Relaxed structures: BaPdP

Films of BaPdP with (11-20) faces were cut to different thicknesses. Each has the bulk's composition, and bare surfaces. Indices refer to the conventional cell of the ordered crystal (P-6m2). The in-plane lattice was held at the bulk's, and all atoms relaxed.

BaPdP (P-6m2), relaxed in PBEsol:
{"group": "P-6m2", "cell": {"a": 4.154, "c": 4.723}, "sites": [["Ba", "1a", 0, 0, 0], ["P", "1f", "2/3", "1/3", 0.5], ["Pd", "1d", "1/3", "2/3", 0.5]]}

The (11-20) surface of BaPdP (P-6m2), 4.2 Å film, relaxed in r2SCAN:
6
Lattice="4.7819 0 0 0 7.2848 0 0 0 15.0799" pbc="T T F"
Ba 0 3.804 6.352
Pd 2.391 1.04 6.531
P 2.391 6.083 6.829
P 2.391 2.441 8.25
Pd 2.391 4.682 8.549
Ba 0 0.162 8.728

The (11-20) surface of BaPdP (P-6m2), 4.2 Å film, relaxed in PBEsol:
6
Lattice="4.7234 0 0 0 7.1945 0 0 0 15.0799" pbc="T T F"
Ba 0 3.74 6.375
Pd 2.362 1.045 6.537
P 2.362 6.007 6.801
P 2.362 2.41 8.279
Pd 2.362 4.642 8.543
Ba 0 0.142 8.705

The (11-20) surface of BaPdP (P-6m2), 6.2 Å film, relaxed in r2SCAN:
9
Lattice="4.7819 0 0 0 7.2848 0 0 0 17.1599" pbc="T T F"
Ba 0 3.698 6.345
P 2.391 6.04 6.569
Pd 2.391 1.105 6.768
Ba 0 0.007 8.58
P 2.391 2.556 8.58
Pd 2.391 4.89 8.58
Pd 2.391 1.105 10.392
P 2.391 6.04 10.591
Ba 0 3.698 10.815

The (11-20) surface of BaPdP (P-6m2), 6.2 Å film, relaxed in PBEsol:
9
Lattice="4.7234 0 0 0 7.1945 0 0 0 17.1599" pbc="T T F"
Ba 0 3.633 6.372
P 2.362 5.969 6.572
Pd 2.362 1.098 6.776
Ba 0 0.007 8.58
P 2.362 2.531 8.58
Pd 2.362 4.84 8.58
Pd 2.362 1.098 10.384
P 2.362 5.969 10.587
Ba 0 3.633 10.788

The (11-20) surface of BaPdP (P-6m2), 8.3 Å film, relaxed in r2SCAN:
12
Lattice="4.7819 0 0 0 7.2848 0 0 0 19.2398" pbc="T T F"
Ba 0 3.705 6.358
P 2.391 6.06 6.522
Pd 2.391 1.114 6.719
Ba 0 0.017 8.525
Pd 2.391 4.859 8.51
P 2.391 2.458 8.636
P 2.391 6.1 10.604
Pd 2.391 1.216 10.73
Ba 0 3.659 10.715
Pd 2.391 4.756 12.521
P 2.391 2.417 12.718
Ba 0 0.063 12.881

The (11-20) surface of BaPdP (P-6m2), 8.3 Å film, relaxed in PBEsol:
12
Lattice="4.7234 0 0 0 7.1945 0 0 0 19.2398" pbc="T T F"
Ba 0 3.644 6.401
P 2.362 5.989 6.545
Pd 2.362 1.111 6.743
Ba 0 0.017 8.535
Pd 2.362 4.798 8.523
P 2.362 2.428 8.651
P 2.362 6.025 10.588
Pd 2.362 1.2 10.716
Ba 0 3.614 10.705
Pd 2.362 4.708 12.497
P 2.362 2.391 12.694
Ba 0 0.047 12.839

The (11-20) surface of BaPdP (P-6m2), 10.4 Å film, relaxed in r2SCAN:
15
Lattice="4.7819 0 0 0 7.2848 0 0 0 21.3197" pbc="T T F"
Ba 0 3.696 6.305
P 2.391 6.038 6.509
Pd 2.391 1.082 6.789
Pd 2.391 4.865 8.52
Ba 0 0.001 8.554
P 2.391 2.516 8.6
Pd 2.391 1.243 10.66
Ba 0 3.672 10.66
P 2.391 6.041 10.66
P 2.391 2.516 12.72
Ba 0 0.001 12.765
Pd 2.391 4.865 12.8
Pd 2.391 1.082 14.53
P 2.391 6.038 14.811
Ba 0 3.696 15.015

The (11-20) surface of BaPdP (P-6m2), 10.4 Å film, relaxed in PBEsol:
15
Lattice="4.7234 0 0 0 7.1945 0 0 0 21.3197" pbc="T T F"
Ba 0 3.663 6.36
P 2.362 6.015 6.561
Pd 2.362 1.132 6.769
Pd 2.362 4.769 8.509
Ba 0 7.188 8.58
P 2.362 2.44 8.653
Pd 2.362 1.2 10.66
Ba 0 3.614 10.66
P 2.362 5.927 10.66
P 2.362 2.44 12.667
Ba 0 7.188 12.74
Pd 2.362 4.769 12.811
Pd 2.362 1.132 14.55
P 2.362 6.015 14.758
Ba 0 3.663 14.96
